Relaxed structures: SrCa2Zn3

In SrCa2Zn3, every Zn atom was replaced by Ga or Au. Each began in the structure of SrCa2Zn3, and the atoms and the lattice relaxed within its symmetry.

SrCa2Zn3 (P4/mmm), relaxed in PBEsol (our DFT code):
{"group": "P4/mmm", "cell": {"a": 3.699, "c": 10.962}, "sites": [["Ca", "2g", 0, 0, 0.339], ["Sr", "1a", 0, 0, 0], ["Zn", "1d", 0.5, 0.5, 0.5], ["Zn", "2h", 0.5, 0.5, 0.1849]]}

SrCa2Zn3 (P4/mmm), relaxed in WC (GPAW):
{"group": "P4/mmm", "cell": {"a": 3.705, "c": 10.989}, "sites": [["Ca", "2g", 0, 0, 0.3392], ["Sr", "1a", 0, 0, 0], ["Zn", "1d", 0.5, 0.5, 0.5], ["Zn", "2h", 0.5, 0.5, 0.185]]}

SrCa2Zn3 (P4/mmm), relaxed in r2SCAN+SOC (our DFT code):
{"group": "P4/mmm", "cell": {"a": 3.748, "c": 11.106}, "sites": [["Ca", "2g", 0, 0, 0.3393], ["Sr", "1a", 0, 0, 0], ["Zn", "1d", 0.5, 0.5, 0.5], ["Zn", "2h", 0.5, 0.5, 0.1862]]}

SrCa2Zn3 (P4/mmm), relaxed in HSE06 (our DFT code):
{"group": "P4/mmm", "cell": {"a": 3.795, "c": 11.286}, "sites": [["Ca", "2g", 0, 0, 0.3402], ["Sr", "1a", 0, 0, 0], ["Zn", "1d", 0.5, 0.5, 0.5], ["Zn", "2h", 0.5, 0.5, 0.1841]]}

SrCa2Ga3 (P4/mmm), unstable to distortion according to a learned potential, relaxed in PBEsol (our DFT code):
{"group": "P4/mmm", "cell": {"a": 3.682, "c": 11.064}, "sites": [["Ca", "2g", 0, 0, 0.3408], ["Ga", "1d", 0.5, 0.5, 0.5], ["Ga", "2h", 0.5, 0.5, 0.185], ["Sr", "1a", 0, 0, 0]]}

SrCa2Ga3 (P4/mmm), unstable to distortion according to a learned potential, relaxed in WC (GPAW):
{"group": "P4/mmm", "cell": {"a": 3.687, "c": 11.108}, "sites": [["Ca", "2g", 0, 0, 0.3406], ["Ga", "1d", 0.5, 0.5, 0.5], ["Ga", "2h", 0.5, 0.5, 0.1847], ["Sr", "1a", 0, 0, 0]]}

SrCa2Ga3 (P4/mmm), unstable to distortion according to a learned potential, relaxed in r2SCAN+SOC (our DFT code):
{"group": "P4/mmm", "cell": {"a": 3.713, "c": 11.254}, "sites": [["Ca", "2g", 0, 0, 0.3412], ["Ga", "1d", 0.5, 0.5, 0.5], ["Ga", "2h", 0.5, 0.5, 0.1857], ["Sr", "1a", 0, 0, 0]]}

SrCa2Ga3 (P4/mmm), unstable to distortion according to a learned potential, relaxed in MS-B86bl (VASP):
{"group": "P4/mmm", "cell": {"a": 3.768, "c": 11.345}, "sites": [["Ca", "2g", 0, 0, 0.3412], ["Ga", "1d", 0.5, 0.5, 0.5], ["Ga", "2h", 0.5, 0.5, 0.1872], ["Sr", "1a", 0, 0, 0]]}

SrCa2Ga3 (P4/mmm), unstable to distortion according to a learned potential, relaxed in HSE06 (our DFT code):
{"group": "P4/mmm", "cell": {"a": 3.801, "c": 10.963}, "sites": [["Ca", "2g", 0, 0, 0.3402], ["Ga", "1d", 0.5, 0.5, 0.5], ["Ga", "2h", 0.5, 0.5, 0.1867], ["Sr", "1a", 0, 0, 0]]}

SrCa2Au3 (P4/mmm), relaxed in WC (GPAW):
{"group": "P4/mmm", "cell": {"a": 3.643, "c": 10.89}, "sites": [["Au", "1d", 0.5, 0.5, 0.5], ["Au", "2h", 0.5, 0.5, 0.1854], ["Ca", "2g", 0, 0, 0.3394], ["Sr", "1a", 0, 0, 0]]}

SrCa2Au3 (P4/mmm), relaxed in MS-B86bl (VASP):
{"group": "P4/mmm", "cell": {"a": 3.709, "c": 11.119}, "sites": [["Au", "1d", 0.5, 0.5, 0.5], ["Au", "2h", 0.5, 0.5, 0.1848], ["Ca", "2g", 0, 0, 0.3393], ["Sr", "1a", 0, 0, 0]]}

SrCa2Au3 (P4/mmm), relaxed in HSE06 (our DFT code):
{"group": "P4/mmm", "cell": {"a": 3.742, "c": 10.955}, "sites": [["Au", "1d", 0.5, 0.5, 0.5], ["Au", "2h", 0.5, 0.5, 0.1868], ["Ca", "2g", 0, 0, 0.3402], ["Sr", "1a", 0, 0, 0]]}

SrCa2Au3 (P4/mmm), held on the lattice of SrCa2Zn3, relaxed in r2SCAN (our DFT code):
{"group": "P4/mmm", "cell": {"a": 3.749, "c": 11.104}, "sites": [["Au", "1d", 0.5, 0.5, 0.5], ["Au", "2h", 0.5, 0.5, 0.1869], ["Ca", "2g", 0, 0, 0.3394], ["Sr", "1a", 0, 0, 0]]}

SrCa2Au3 (P4/mmm), held on the lattice of SrCa2Zn3, relaxed in PBEsol (our DFT code):
{"group": "P4/mmm", "cell": {"a": 3.699, "c": 10.961}, "sites": [["Au", "1d", 0.5, 0.5, 0.5], ["Au", "2h", 0.5, 0.5, 0.1869], ["Ca", "2g", 0, 0, 0.3394], ["Sr", "1a", 0, 0, 0]]}

SrCa2Au3 (P4/mmm), held on the lattice of SrCa2Zn3, relaxed in WC (GPAW):
{"group": "P4/mmm", "cell": {"a": 3.705, "c": 10.989}, "sites": [["Au", "1d", 0.5, 0.5, 0.5], ["Au", "2h", 0.5, 0.5, 0.1863], ["Ca", "2g", 0, 0, 0.3393], ["Sr", "1a", 0, 0, 0]]}

SrCa2Au3 (P4/mmm), held on the lattice of SrCa2Zn3, relaxed in r2SCAN+SOC (our DFT code):
{"group": "P4/mmm", "cell": {"a": 3.748, "c": 11.107}, "sites": [["Au", "1d", 0.5, 0.5, 0.5], ["Au", "2h", 0.5, 0.5, 0.1879], ["Ca", "2g", 0, 0, 0.3399], ["Sr", "1a", 0, 0, 0]]}

SrCa2Au3 (P4/mmm), held on the lattice of SrCa2Zn3, relaxed in MS-B86bl (VASP):
{"group": "P4/mmm", "cell": {"a": 3.832, "c": 11.188}, "sites": [["Au", "1d", 0.5, 0.5, 0.5], ["Au", "2h", 0.5, 0.5, 0.1873], ["Ca", "2g", 0, 0, 0.3385], ["Sr", "1a", 0, 0, 0]]}

SrCa2Au3 (P4/mmm), held on the lattice of SrCa2Zn3, relaxed in HSE06 (our DFT code):
{"group": "P4/mmm", "cell": {"a": 3.797, "c": 11.279}, "sites": [["Au", "1d", 0.5, 0.5, 0.5], ["Au", "2h", 0.5, 0.5, 0.1866], ["Ca", "2g", 0, 0, 0.3397], ["Sr", "1a", 0, 0, 0]]}
